Relaxed structures: Sc5In2N7

In Sc5In2N7, one Sc atom in 10 (site 1 of 3) was replaced by Mg or Hf. All runs used one cell of 28 atoms, in which the atoms and the lattice relaxed.

Sc5In2N7 (C2/m), relaxed in r2SCAN (VASP):
{"group": "C2/m", "cell": {"a": 10.627, "b": 3.232, "c": 9.682, "beta": 95.71}, "sites": [["In", "4i", 0.2134, 0.5, 0.854], ["N", "2d", 0, 0.5, 0.5], ["N", "4i", 0.0645, 0, 0.7813], ["N", "4i", 0.138, 0.5, 0.0722], ["N", "4i", 0.2135, 0, 0.3634], ["Sc", "2a", 0, 0, 0], ["Sc", "4i", 0.0715, 0.5, 0.2874], ["Sc", "4i", 0.1427, 0, 0.5699]]}

Mg substituting for Sc (site 1 of 3) in Sc5In2N7 (C2/m), 1 in 10, relaxed in r2SCAN (VASP):
28
Lattice="5.3094 1.6085 -0.0071 -0.003 6.4437 -0.0003 -0.9769 -3.2219 9.6232" pbc="T T T"
Mg 0 0 0
Sc -0.002 3.222 0
N 1.402 1.617 0.699
N 1.405 4.825 0.702
In 2.914 3.211 1.38
In 2.896 6.452 1.372
N 4.394 1.607 2.125
N 4.417 4.831 2.1
Sc 0.481 1.598 2.732
Sc 0.481 4.845 2.729
N 1.911 -0.004 3.497
N 1.915 3.224 3.498
Sc 3.378 1.609 4.13
Sc 3.375 4.831 4.125
N -0.488 -1.611 4.812
N -0.49 1.611 4.811
Sc 0.954 0 5.49
Sc 0.952 3.221 5.486
N 2.414 1.607 6.118
N 2.418 4.834 6.119
Sc 3.849 -0.014 6.887
Sc 3.849 3.232 6.884
N -0.088 -0.001 7.515
N -0.065 3.223 7.491
In 1.434 -1.622 8.244
In 1.415 1.62 8.236
N 2.924 0.006 8.913
N 2.928 3.213 8.917

Mg substituting for Sc (site 1 of 3) in Sc5In2N7 (C2/m), 1 in 10, relaxed in PBEsol (VASP) (doubtful: it relaxed to a cell whose proportions differ from the given one's by over 8%):
28
Lattice="5.2724 1.5993 -0.0072 -0.0032 6.4078 -0.0003 -0.9702 -3.2039 9.5674" pbc="T T T"
Mg 0 0 0
Sc -0.002 3.204 0
N 1.387 1.611 0.697
N 1.391 4.795 0.7
In 2.895 3.194 1.378
In 2.876 6.415 1.37
N 4.373 1.598 2.124
N 4.398 4.805 2.097
Sc 0.478 1.59 2.721
Sc 0.478 4.817 2.719
N 1.897 -0.004 3.487
N 1.901 3.206 3.487
Sc 3.354 1.6 4.107
Sc 3.352 4.804 4.102
N -0.485 -1.602 4.784
N -0.487 1.602 4.784
Sc 0.947 0 5.458
Sc 0.945 3.203 5.453
N 2.398 1.598 6.073
N 2.402 4.807 6.073
Sc 3.821 -0.014 6.841
Sc 3.821 3.213 6.839
N -0.074 3.205 7.436
N -0.099 -0.001 7.463
In 1.423 -1.612 8.19
In 1.404 1.609 8.182
N 2.908 0.008 8.86
N 2.912 3.193 8.863

Hf substituting for Sc (site 1 of 3) in Sc5In2N7 (C2/m), 1 in 10, relaxed in r2SCAN (VASP):
28
Lattice="5.3218 1.615 0.0042 -0.0009 6.4629 0.0002 -0.9597 -3.2311 9.6283" pbc="T T T"
Hf 0 0 0
Sc 0 3.231 0
N 1.38 1.588 0.675
N 1.381 4.872 0.671
In 2.894 3.241 1.428
In 2.912 6.453 1.438
N 4.427 1.617 2.049
N 4.406 4.844 2.091
Sc 0.487 1.624 2.807
Sc 0.487 4.84 2.81
N 1.913 0.002 3.487
N 1.909 3.228 3.483
Sc 3.39 1.615 4.148
Sc 3.392 4.847 4.152
N -0.48 -1.616 4.814
N -0.48 1.616 4.814
Sc 0.969 0 5.481
Sc 0.971 3.232 5.484
N 2.449 4.845 6.146
N 2.453 1.619 6.15
Sc 3.874 0.007 6.823
Sc 3.874 3.223 6.825
N -0.045 0.003 7.542
N -0.066 3.23 7.584
In 1.449 -1.606 8.195
In 1.467 1.606 8.205
N 2.98 -0.026 8.962
N 2.981 3.258 8.957

Hf substituting for Sc (site 1 of 3) in Sc5In2N7 (C2/m), 1 in 10, relaxed in PBEsol (VASP) (doubtful: it relaxed to a cell whose proportions differ from the given one's by over 8%):
28
Lattice="5.2842 1.6053 0.0033 -0.001 6.4246 0.0002 -0.9544 -3.2119 9.5739" pbc="T T T"
Hf 0 0 0
Sc -0.001 3.212 0
N 1.368 1.583 0.675
N 1.366 4.839 0.671
In 2.873 3.221 1.425
In 2.892 6.414 1.435
N 4.404 1.608 2.048
N 4.386 4.815 2.084
Sc 0.484 1.615 2.795
Sc 0.483 4.811 2.797
N 1.896 0.001 3.476
N 1.892 3.209 3.474
Sc 3.366 1.605 4.125
Sc 3.368 4.818 4.129
N -0.477 -1.606 4.787
N -0.478 1.606 4.787
Sc 0.961 0 5.449
Sc 0.963 3.213 5.453
N 2.436 1.609 6.104
N 2.433 4.817 6.101
Sc 3.846 0.007 6.78
Sc 3.845 3.203 6.782
N -0.057 0.003 7.493
N -0.075 3.21 7.53
In 1.437 -1.596 8.142
In 1.456 1.597 8.153
N 2.962 -0.021 8.906
N 2.961 3.235 8.903
